Relaxed structures: MnBi

Hydrostatic pressure was applied to MnBi. The atoms and the lattice relaxed at each pressure.

MnBi (P63/mmc), spin-polarized, relaxed in LDA (VASP):
{"group": "P6_3/mmc", "cell": {"a": 4.154, "c": 5.502}, "sites": [["Bi", "2d", "1/3", "2/3", 0.75], ["Mn", "2a", 0, 0, 0]]}

MnBi (P63/mmc), spin-polarized, relaxed in revTPSS (VASP):
{"group": "P6_3/mmc", "cell": {"a": 4.248, "c": 5.678}, "sites": [["Bi", "2d", "1/3", "2/3", 0.75], ["Mn", "2a", 0, 0, 0]]}

MnBi (P63/mmc), at 1.5 GPa, spin-polarized, relaxed in PBEsol (GPAW):
{"group": "P6_3/mmc", "cell": {"a": 4.186, "c": 5.587}, "sites": [["Bi", "2d", "1/3", "2/3", 0.75], ["Mn", "2a", 0, 0, 0]]}

MnBi (P63/mmc), at 1.5 GPa, spin-polarized, relaxed in LDA (VASP):
{"group": "P6_3/mmc", "cell": {"a": 4.126, "c": 5.429}, "sites": [["Bi", "2d", "1/3", "2/3", 0.75], ["Mn", "2a", 0, 0, 0]]}

MnBi (P63/mmc), at 1.5 GPa, spin-polarized, relaxed in revTPSS (VASP):
{"group": "P6_3/mmc", "cell": {"a": 4.216, "c": 5.637}, "sites": [["Bi", "2d", "1/3", "2/3", 0.75], ["Mn", "2a", 0, 0, 0]]}

MnBi (P63/mmc), at 3 GPa, spin-polarized, relaxed in PBEsol (GPAW):
{"group": "P6_3/mmc", "cell": {"a": 4.16, "c": 5.542}, "sites": [["Bi", "2d", "1/3", "2/3", 0.75], ["Mn", "2a", 0, 0, 0]]}

MnBi (P63/mmc), at 3 GPa, spin-polarized, relaxed in LDA (VASP):
{"group": "P6_3/mmc", "cell": {"a": 4.099, "c": 5.382}, "sites": [["Bi", "2d", "1/3", "2/3", 0.75], ["Mn", "2a", 0, 0, 0]]}

MnBi (P63/mmc), at 3 GPa, spin-polarized, relaxed in revTPSS (VASP):
{"group": "P6_3/mmc", "cell": {"a": 4.187, "c": 5.601}, "sites": [["Bi", "2d", "1/3", "2/3", 0.75], ["Mn", "2a", 0, 0, 0]]}

MnBi (P63/mmc), at 4.5 GPa, spin-polarized, relaxed in PBEsol (GPAW):
{"group": "P6_3/mmc", "cell": {"a": 4.137, "c": 5.507}, "sites": [["Bi", "2d", "1/3", "2/3", 0.75], ["Mn", "2a", 0, 0, 0]]}

MnBi (P63/mmc), at 4.5 GPa, spin-polarized, relaxed in LDA (VASP):
{"group": "P6_3/mmc", "cell": {"a": 4.07, "c": 5.347}, "sites": [["Bi", "2d", "1/3", "2/3", 0.75], ["Mn", "2a", 0, 0, 0]]}

MnBi (P63/mmc), at 4.5 GPa, spin-polarized, relaxed in revTPSS (VASP):
{"group": "P6_3/mmc", "cell": {"a": 4.16, "c": 5.567}, "sites": [["Bi", "2d", "1/3", "2/3", 0.75], ["Mn", "2a", 0, 0, 0]]}

MnBi (P63/mmc), at 6 GPa, spin-polarized, relaxed in PBEsol (GPAW):
{"group": "P6_3/mmc", "cell": {"a": 4.115, "c": 5.476}, "sites": [["Bi", "2d", "1/3", "2/3", 0.75], ["Mn", "2a", 0, 0, 0]]}

MnBi (P63/mmc), at 6 GPa, spin-polarized, relaxed in LDA (VASP):
{"group": "P6_3/mmc", "cell": {"a": 4.038, "c": 5.303}, "sites": [["Bi", "2d", "1/3", "2/3", 0.75], ["Mn", "2a", 0, 0, 0]]}

MnBi (P63/mmc), at 6 GPa, spin-polarized, relaxed in revTPSS (VASP):
{"group": "P6_3/mmc", "cell": {"a": 4.135, "c": 5.536}, "sites": [["Bi", "2d", "1/3", "2/3", 0.75], ["Mn", "2a", 0, 0, 0]]}
